Relaxed structures: MoVS4

Biaxial strain was applied to MoVS4 in the (0001) plane. Positive strain is tensile. The atoms and the rest of the lattice relaxed, so that the only stress is the imposed one.

MoVS4 (P-6m2), +0.5% biaxial strain in the (0001) plane, spin-polarized, relaxed in PBE+D3(BJ) (GPAW):
{"group": "P-6m2", "cell": {"a": 3.161, "c": 11.789}, "sites": [["Mo", "1c", "1/3", "2/3", 0], ["S", "2g", 0, 0, 0.1323], ["S", "2h", "1/3", "2/3", 0.3744], ["V", "1b", 0, 0, 0.5]]}

MoVS4 (P-6m2), +1% biaxial strain in the (0001) plane, spin-polarized, relaxed in PBE+D3(BJ) (GPAW):
{"group": "P-6m2", "cell": {"a": 3.176, "c": 11.772}, "sites": [["Mo", "1c", "1/3", "2/3", 0], ["S", "2g", 0, 0, 0.132], ["S", "2h", "1/3", "2/3", 0.3745], ["V", "1b", 0, 0, 0.5]]}

MoVS4 (P-6m2), +1.5% biaxial strain in the (0001) plane, spin-polarized, relaxed in PBE+D3(BJ) (GPAW):
{"group": "P-6m2", "cell": {"a": 3.192, "c": 11.755}, "sites": [["Mo", "1c", "1/3", "2/3", 0], ["S", "2g", 0, 0, 0.1318], ["S", "2h", "1/3", "2/3", 0.3747], ["V", "1b", 0, 0, 0.5]]}

MoVS4 (P-6m2), +1.5% biaxial strain in the (0001) plane, other dimensions held, spin-polarized, relaxed in PBE+D3(BJ) (GPAW):
{"group": "P-6m2", "cell": {"a": 3.192, "c": 11.806}, "sites": [["Mo", "1c", "1/3", "2/3", 0], ["S", "2g", 0, 0, 0.1313], ["S", "2h", "1/3", "2/3", 0.3751], ["V", "1b", 0, 0, 0.5]]}
